Relaxed structures: Ge2BiSbSe5

Biaxial strain was applied to Ge2BiSbSe5 in the (0001) plane. Positive strain is tensile. Indices refer to the conventional cell of the ordered crystal (R3m). The atoms and the rest of the lattice relaxed, so that the only stress is the imposed one.

Ge2BiSbSe5 (R3m), -1% biaxial strain in the (0001) plane, relaxed in rev-vdW-DF2 (Quantum ESPRESSO):
{"group": "R3m", "cell": {"a": 3.974, "c": 51.293}, "sites": [["Bi", "3a", 0, 0, 0.3095], ["Ge", "3a", 0, 0, 0.0903], ["Ge", "3a", 0, 0, 0.4921], ["Sb", "3a", 0, 0, 0.8991], ["Se", "3a", 0, 0, 0.0085], ["Se", "3a", 0, 0, 0.2003], ["Se", "3a", 0, 0, 0.3983], ["Se", "3a", 0, 0, 0.6022], ["Se", "3a", 0, 0, 0.7997]]}

Ge2BiSbSe5 (R3m), -0.5% biaxial strain in the (0001) plane, relaxed in rev-vdW-DF2 (Quantum ESPRESSO):
{"group": "R3m", "cell": {"a": 3.994, "c": 51.032}, "sites": [["Bi", "3a", 0, 0, 0.6904], ["Ge", "3a", 0, 0, 0.508], ["Ge", "3a", 0, 0, 0.9097], ["Sb", "3a", 0, 0, 0.1009], ["Se", "3a", 0, 0, 0.2003], ["Se", "3a", 0, 0, 0.3978], ["Se", "3a", 0, 0, 0.6017], ["Se", "3a", 0, 0, 0.7996], ["Se", "3a", 0, 0, 0.9915]]}

Ge2BiSbSe5 (R3m), +0.5% biaxial strain in the (0001) plane, relaxed in rev-vdW-DF2 (Quantum ESPRESSO):
{"group": "R3m", "cell": {"a": 4.034, "c": 50.594}, "sites": [["Bi", "3a", 0, 0, 0.3096], ["Ge", "3a", 0, 0, 0.0902], ["Ge", "3a", 0, 0, 0.492], ["Sb", "3a", 0, 0, 0.8991], ["Se", "3a", 0, 0, 0.0084], ["Se", "3a", 0, 0, 0.2005], ["Se", "3a", 0, 0, 0.3983], ["Se", "3a", 0, 0, 0.6022], ["Se", "3a", 0, 0, 0.7997]]}

Ge2BiSbSe5 (R3m), +1% biaxial strain in the (0001) plane, relaxed in rev-vdW-DF2 (Quantum ESPRESSO):
{"group": "R3m", "cell": {"a": 4.054, "c": 50.331}, "sites": [["Bi", "3a", 0, 0, 0.6904], ["Ge", "3a", 0, 0, 0.508], ["Ge", "3a", 0, 0, 0.9097], ["Sb", "3a", 0, 0, 0.101], ["Se", "3a", 0, 0, 0.2002], ["Se", "3a", 0, 0, 0.3979], ["Se", "3a", 0, 0, 0.6016], ["Se", "3a", 0, 0, 0.7995], ["Se", "3a", 0, 0, 0.9916]]}

Ge2BiSbSe5 (R3m), +1% biaxial strain in the (0001) plane, other dimensions held, relaxed in rev-vdW-DF2 (Quantum ESPRESSO):
{"group": "R3m", "cell": {"a": 4.054, "c": 50.797}, "sites": [["Bi", "3a", 0, 0, 0.6907], ["Ge", "3a", 0, 0, 0.508], ["Ge", "3a", 0, 0, 0.9098], ["Sb", "3a", 0, 0, 0.1008], ["Se", "3a", 0, 0, 0.2], ["Se", "3a", 0, 0, 0.3979], ["Se", "3a", 0, 0, 0.6014], ["Se", "3a", 0, 0, 0.7991], ["Se", "3a", 0, 0, 0.9922]]}
